Relaxed structures: HgGa2Se4

The amount of Bi in HgGa2Se4 was varied, by putting it in place of one Se atom in cells of 35, 14 and 7 atoms. In each cell the atoms and the lattice relaxed.

HgGa2Se4 (I-4), relaxed in r2SCAN+D3(BJ)-ATM (our DFT code):
{"group": "I-4", "cell": {"a": 5.769, "c": 10.807}, "sites": [["Ga", "2b", 0, 0, 0.5], ["Ga", "2d", 0, 0.5, 0.75], ["Hg", "2a", 0, 0, 0], ["Se", "8g", 0.2236, 0.2387, 0.3605]]}

Bi substituting for Se in HgGa2Se4 (I-4), 5% Bi, spin-polarized, relaxed in r2SCAN (our DFT code):
35
Lattice="-3.0003 8.7333 -5.3979 8.7187 2.8223 -5.3902 2.9444 -8.8301 -5.5225" pbc="T T T"
Ga 5.789 2.746 -13.602
Se 9.984 -1.751 -12.505
Se 7.401 1.405 -12.384
Se 4.175 4.107 -12.413
Ga 2.829 2.67 -10.952
Ga 8.777 -3.069 -10.877
Ga 8.645 2.836 -10.888
Hg 5.88 -0.163 -10.798
Hg 5.658 5.686 -10.846
Se 10.185 -4.404 -9.418
Se 1.518 -1.663 -9.379
Se 4.301 1.479 -9.422
Se 7.284 4.14 -9.38
Se 7.437 -1.74 -9.337
Bi 1.205 4.046 -9.299
Se 4.185 7.32 -9.333
Ga 2.925 -0.071 -8.193
Ga 8.744 -0.077 -8.139
Ga 2.826 5.76 -8.002
Se 4.529 -7.397 -7.144
Se 1.361 1.355 -6.965
Se 4.481 -1.453 -6.947
Se 7.126 1.272 -6.927
Se -1.394 4.493 -6.87
Se 4.49 4.418 -6.834
Se 1.295 7.237 -6.811
Hg 2.716 -2.945 -5.56
Ga 5.803 -0.096 -5.421
Hg 2.917 2.863 -5.354
Ga -0.046 5.853 -5.359
Se 1.328 -1.284 -4.006
Se 4.467 1.247 -3.9
Se 1.335 4.48 -3.907
Ga -0.037 2.868 -2.733
Hg 0.022 -0.036 -0.035

Bi substituting for Se in HgGa2Se4 (I-4), 5% Bi, spin-polarized, relaxed in PBEsol (our DFT code):
35
Lattice="-2.9449 8.5923 -5.3674 8.5929 2.7822 -5.3705 2.8976 -8.692 -5.5027" pbc="T T T"
Ga 5.696 2.7 -13.535
Se 9.828 -1.678 -12.477
Se 7.332 1.343 -12.362
Ga 2.77 2.641 -10.878
Ga 8.65 -3.013 -10.84
Hg 5.796 -0.162 -10.778
Ga 8.521 2.798 -10.847
Hg 5.573 5.598 -10.791
Se 4.27 -4.256 -9.364
Se 10.072 -4.311 -9.359
Se 4.302 1.49 -9.366
Se 1.463 -1.659 -9.312
Se 7.289 -1.735 -9.281
Se 7.143 4.05 -9.314
Se 4.173 7.225 -9.251
Bi 1.077 3.879 -9.183
Ga 2.904 -0.063 -8.171
Ga 8.615 -0.063 -8.114
Ga 2.762 5.631 -8.002
Se 4.502 -7.33 -7.139
Se 7.03 -4.502 -7
Se 1.337 1.39 -6.961
Se 4.458 -1.472 -6.941
Se 6.996 1.307 -6.922
Se 4.467 4.31 -6.842
Se -1.351 4.38 -6.841
Se 1.257 7.16 -6.816
Hg 2.704 -2.896 -5.546
Ga 5.729 -0.089 -5.395
Hg 2.897 2.838 -5.335
Ga -0.031 5.767 -5.33
Se 1.367 -1.235 -3.973
Se 4.349 1.196 -3.859
Ga -0.019 2.816 -2.718
Hg 0.025 -0.026 -0.035

Bi substituting for Se in HgGa2Se4 (I-4), 12.5% Bi, relaxed in r2SCAN (our DFT code):
14
Lattice="-2.9947 2.9055 -5.637 2.8019 -3.0568 -5.6151 -5.6633 -5.8268 -0.1843" pbc="T T T"
Hg -0.23 -0.234 -11.168
Se -4.342 -4.55 -7.345
Se -1.366 -1.292 -7.237
Ga -5.72 -5.849 -5.844
Hg -2.619 -3.01 -5.657
Se -4.417 -1.328 -4.36
Se -4.381 -7.209 -4.313
Se -1.401 1.307 -4.114
Bi -1.7 -4.883 -3.83
Ga -5.707 -2.9 -3.072
Ga -0.105 -2.914 -2.756
Se -4.166 -4.323 -1.778
Se -1.628 -1.448 -1.54
Ga -2.922 -2.985 -0.161

Bi substituting for Se in HgGa2Se4 (I-4), 12.5% Bi, relaxed in PBEsol (our DFT code):
14
Lattice="-2.9316 2.8496 -5.6328 2.7784 -3.0003 -5.631 -5.569 -5.7082 -0.1675" pbc="T T T"
Hg -0.183 -0.211 -11.194
Se -4.302 -4.418 -7.372
Se -1.276 -1.336 -7.239
Ga -5.603 -5.739 -5.801
Hg -2.651 -2.97 -5.697
Se -4.209 -7.03 -4.26
Se -4.288 -1.274 -4.327
Se -1.418 1.25 -4.085
Bi -1.682 -4.802 -3.841
Ga -5.606 -2.839 -3.054
Ga -0.06 -2.863 -2.749
Se -4.073 -4.274 -1.779
Se -1.598 -1.38 -1.57
Ga -2.876 -2.899 -0.156

Bi substituting for Se in HgGa2Se4 (I-4), 25% Bi, relaxed in r2SCAN (our DFT code):
7
Lattice="-5.6908 0.1471 -0.3377 0.1342 -6.1253 -0.1475 -2.4598 -2.8457 5.4597" pbc="T T T"
Hg -5.365 0.029 -0.247
Se -1.344 -4.378 1.069
Bi -4.381 -1.755 1.636
Ga -2.638 -5.885 2.484
Se -6.569 -7.071 3.427
Se -3.934 -4.356 3.854
Ga -5.282 -5.9 5.14

Bi substituting for Se in HgGa2Se4 (I-4), 25% Bi, relaxed in PBEsol (our DFT code):
7
Lattice="-5.5907 0.1271 -0.3119 0.1149 -5.9792 -0.1495 -2.4522 -2.7847 5.5026" pbc="T T T"
Hg -5.334 -0.001 -0.234
Se -1.272 -4.23 1.129
Bi -4.349 -1.772 1.675
Ga -2.607 -5.76 2.499
Se -6.467 -6.974 3.483
Se -3.915 -4.209 3.862
Ga -5.23 -5.756 5.191

Bi substituting for Se in HgGa2Se4 (I-4), 25% Bi, relaxed in LDA (GPAW):
7
Lattice="-5.525 0.1471 -0.2818 0.1365 -5.9156 -0.1377 -2.4388 -2.7554 5.4501" pbc="T T T"
Hg -5.338 0.016 -0.244
Se -1.187 -4.172 1.17
Bi -4.286 -1.705 1.63
Ga -2.539 -5.689 2.519
Se -6.372 -6.919 3.487
Se -3.926 -4.149 3.805
Ga -5.162 -5.7 5.203

Bi substituting for Se in HgGa2Se4 (I-4), 25% Bi, relaxed in r2SCAN+D3(BJ)-ATM (our DFT code):
7
Lattice="-5.6476 0.1464 -0.3253 0.1333 -6.0802 -0.136 -2.4526 -2.835 5.4506" pbc="T T T"
Hg -5.336 0.015 -0.245
Se -1.31 -4.333 1.095
Bi -4.353 -1.754 1.641
Ga -2.619 -5.839 2.49
Se -6.526 -7.04 3.441
Se -3.937 -4.315 3.845
Ga -5.249 -5.868 5.149
